Relaxed structures: NbPd2Al

Hydrostatic pressure was applied to NbPd2Al. The atoms and the lattice relaxed at each pressure.

NbPd2Al (P4/mmm), relaxed in LDA (VASP):
{"group": "P4/mmm", "cell": {"a": 2.827, "c": 7.275}, "sites": [["Al", "1d", 0.5, 0.5, 0.5], ["Nb", "1c", 0.5, 0.5, 0], ["Pd", "2g", 0, 0, 0.2794]]}

NbPd2Al (P4/mmm), relaxed in HISS (our DFT code):
{"group": "P4/mmm", "cell": {"a": 2.877, "c": 7.228}, "sites": [["Al", "1d", 0.5, 0.5, 0.5], ["Nb", "1c", 0.5, 0.5, 0], ["Pd", "2g", 0, 0, 0.2827]]}

NbPd2Al (P4/mmm), at 2 GPa, relaxed in r2SCAN (our DFT code):
{"group": "P4/mmm", "cell": {"a": 2.853, "c": 7.335}, "sites": [["Al", "1d", 0.5, 0.5, 0.5], ["Nb", "1c", 0.5, 0.5, 0], ["Pd", "2g", 0, 0, 0.2816]]}

NbPd2Al (P4/mmm), at 2 GPa, relaxed in PBEsol (our DFT code):
{"group": "P4/mmm", "cell": {"a": 2.838, "c": 7.295}, "sites": [["Al", "1d", 0.5, 0.5, 0.5], ["Nb", "1c", 0.5, 0.5, 0], ["Pd", "2g", 0, 0, 0.2795]]}

NbPd2Al (P4/mmm), at 2 GPa, relaxed in HSE06 (our DFT code):
{"group": "P4/mmm", "cell": {"a": 2.86, "c": 7.264}, "sites": [["Al", "1d", 0.5, 0.5, 0.5], ["Nb", "1c", 0.5, 0.5, 0], ["Pd", "2g", 0, 0, 0.2823]]}

NbPd2Al (P4/mmm), at 2 GPa, relaxed in HISS (our DFT code):
{"group": "P4/mmm", "cell": {"a": 2.867, "c": 7.204}, "sites": [["Al", "1d", 0.5, 0.5, 0.5], ["Nb", "1c", 0.5, 0.5, 0], ["Pd", "2g", 0, 0, 0.2827]]}

NbPd2Al (P4/mmm), at 4 GPa, relaxed in r2SCAN (our DFT code):
{"group": "P4/mmm", "cell": {"a": 2.844, "c": 7.312}, "sites": [["Al", "1d", 0.5, 0.5, 0.5], ["Nb", "1c", 0.5, 0.5, 0], ["Pd", "2g", 0, 0, 0.2816]]}

NbPd2Al (P4/mmm), at 4 GPa, relaxed in PBEsol (our DFT code):
{"group": "P4/mmm", "cell": {"a": 2.829, "c": 7.272}, "sites": [["Al", "1d", 0.5, 0.5, 0.5], ["Nb", "1c", 0.5, 0.5, 0], ["Pd", "2g", 0, 0, 0.2795]]}

NbPd2Al (P4/mmm), at 4 GPa, relaxed in HSE06 (our DFT code):
{"group": "P4/mmm", "cell": {"a": 2.85, "c": 7.242}, "sites": [["Al", "1d", 0.5, 0.5, 0.5], ["Nb", "1c", 0.5, 0.5, 0], ["Pd", "2g", 0, 0, 0.2822]]}

NbPd2Al (P4/mmm), at 4 GPa, relaxed in HISS (our DFT code):
{"group": "P4/mmm", "cell": {"a": 2.857, "c": 7.183}, "sites": [["Al", "1d", 0.5, 0.5, 0.5], ["Nb", "1c", 0.5, 0.5, 0], ["Pd", "2g", 0, 0, 0.2827]]}

NbPd2Al (P4/mmm), at 6 GPa, relaxed in r2SCAN (our DFT code):
{"group": "P4/mmm", "cell": {"a": 2.834, "c": 7.289}, "sites": [["Al", "1d", 0.5, 0.5, 0.5], ["Nb", "1c", 0.5, 0.5, 0], ["Pd", "2g", 0, 0, 0.2816]]}

NbPd2Al (P4/mmm), at 6 GPa, relaxed in PBEsol (our DFT code):
{"group": "P4/mmm", "cell": {"a": 2.82, "c": 7.251}, "sites": [["Al", "1d", 0.5, 0.5, 0.5], ["Nb", "1c", 0.5, 0.5, 0], ["Pd", "2g", 0, 0, 0.2796]]}

NbPd2Al (P4/mmm), at 6 GPa, relaxed in HSE06 (our DFT code):
{"group": "P4/mmm", "cell": {"a": 2.841, "c": 7.22}, "sites": [["Al", "1d", 0.5, 0.5, 0.5], ["Nb", "1c", 0.5, 0.5, 0], ["Pd", "2g", 0, 0, 0.2822]]}

NbPd2Al (P4/mmm), at 6 GPa, relaxed in HISS (our DFT code):
{"group": "P4/mmm", "cell": {"a": 2.848, "c": 7.163}, "sites": [["Al", "1d", 0.5, 0.5, 0.5], ["Nb", "1c", 0.5, 0.5, 0], ["Pd", "2g", 0, 0, 0.2827]]}

NbPd2Al (P4/mmm), at 8 GPa, relaxed in r2SCAN (our DFT code):
{"group": "P4/mmm", "cell": {"a": 2.826, "c": 7.268}, "sites": [["Al", "1d", 0.5, 0.5, 0.5], ["Nb", "1c", 0.5, 0.5, 0], ["Pd", "2g", 0, 0, 0.2816]]}

NbPd2Al (P4/mmm), at 8 GPa, relaxed in PBEsol (our DFT code):
{"group": "P4/mmm", "cell": {"a": 2.812, "c": 7.23}, "sites": [["Al", "1d", 0.5, 0.5, 0.5], ["Nb", "1c", 0.5, 0.5, 0], ["Pd", "2g", 0, 0, 0.2796]]}

NbPd2Al (P4/mmm), at 8 GPa, relaxed in LDA (VASP):
{"group": "P4/mmm", "cell": {"a": 2.794, "c": 7.191}, "sites": [["Al", "1d", 0.5, 0.5, 0.5], ["Nb", "1c", 0.5, 0.5, 0], ["Pd", "2g", 0, 0, 0.2796]]}

NbPd2Al (P4/mmm), at 8 GPa, relaxed in HSE06 (our DFT code):
{"group": "P4/mmm", "cell": {"a": 2.832, "c": 7.2}, "sites": [["Al", "1d", 0.5, 0.5, 0.5], ["Nb", "1c", 0.5, 0.5, 0], ["Pd", "2g", 0, 0, 0.2822]]}

NbPd2Al (P4/mmm), at 8 GPa, relaxed in HISS (our DFT code):
{"group": "P4/mmm", "cell": {"a": 2.839, "c": 7.143}, "sites": [["Al", "1d", 0.5, 0.5, 0.5], ["Nb", "1c", 0.5, 0.5, 0], ["Pd", "2g", 0, 0, 0.2826]]}
